Y2Co2CAl2 (C2/m)

This crystal was built from Y2Co2CSn2 (C2/m) by replacing Sn by Al.

We optimised the atoms and lattice with plane-wave PBEsol in VASP, keeping the symmetry. For comparison we relaxed it with the machine-learned potential PET-OMat-S.

Computing times, on virtual CPUs of a shared AMD EPYC server
Method | k-points | One run
PBEsol (VASP) | 10×10×10 | 2.9 min on 16 CPUs
PET-OMat-S | n/a | under 1 s on 1 CPU
One run is the wall time to compute the 7-atom cell from scratch, at fixed geometry with those k-points, plus any analysis of its bands, orbitals and charges, which differs between methods.

The properties listed below are for a state with no moment on Co. The formation energy's elemental references include diamond-cubic C. The density of states is a broadened average over interpolated bands, and can be 20% or more from the value at the Fermi level itself.

The crystal is monoclinic (C2/m). Its primitive cell in JSON:
{"lattice_angstrom": [[0.0, -3.9457, 0.0], [-5.3835, 1.9728, 0.0869], [-1.1202, 1.9728, -5.3149]], "species": ["C", "Co", "Co", "Y", "Y", "Al", "Al"], "fractional": [[0.0, 0.0, 0.0], [0.8063, 0.7036, 0.9091], [0.1937, 0.2964, 0.0909], [0.5532, 0.8248, 0.2816], [0.4468, 0.1752, 0.7184], [0.8371, 0.3916, 0.2825], [0.1629, 0.6084, 0.7175]]}

Method | Formation energy (eV/atom) | Volume per atom (Å³) | Bulk modulus (GPa) | Density of states at E_F (states/eV per atom)
PBEsol | −0.488 | 16.18 | n/a | 0.52
PET-OMat-S | −0.492 | 16.75 | 96 | n/a

It has no band gap in PBEsol, and the states at the Fermi level are mainly Co d and Y d.

At 0 K, PET-OMat-S finds no imaginary vibration in a supercell of 56 atoms.